Computed properties of TaNb3C2N2 (Pmm2)

This crystal was built from TaNb3N4 (Pmm2; itself made from NbN by substitution) by making a 1 + 1 superlattice of N and C (001) planes ({10-10} on the underlying hexagonal axes).

Method
We optimised the atoms and lattice with plane-wave PBE in VASP, keeping the symmetry. For comparison we relaxed it with the machine-learned potential MACE-MPA-0.

Computing times, on virtual CPUs of a shared server
Method | k-points | One run
PBE (VASP) | 12×7×6 | 3.3 min on 2 CPUs
LAK (VASP) | 12×7×6 | 3.2 min on 8 CPUs
MACE-MPA-0 | n/a | under 1 s on 1 CPU
One run is the wall time to compute the 8-atom cell from scratch, at fixed geometry with those k-points, plus any analysis of its bands, orbitals and charges, which differs between methods.

The density of states is a broadened average over interpolated bands, and can be 20% or more from the value at the Fermi level itself. The formation energy's elemental references include diamond-cubic C.

Structure
The crystal is orthorhombic (Pmm2). Its primitive cell in fractional coordinates:
a, b, c = 3.054, 5.26, 5.455 Å; α, β, γ = 90°, 90°, 90°
C 0.5 0.9991 0.75
C 0.5 0.9991 0.25
N 0 0.5016 0.7505
N 0 0.5016 0.2495
Nb 0 0.1652 0.5
Nb 0.5 0.3318 0
Nb 0.5 0.6673 0.5
Ta 0 0.8343 0

Properties
Property | PBE | MACE-MPA-0
Formation energy (eV/atom) | −0.852 | −0.780
Volume per atom (Å³) | 10.95 | 11.07
Bulk modulus (GPa) | n/a | 330
Density of states within 0.4 eV of E_F (states/eV per atom) | 0.42 | n/a

It has no band gap in PBE, and the states at the Fermi level are mainly Nb d.

Stability
At 0 K, MACE-MPA-0 finds no imaginary vibration in a supercell of 64 atoms.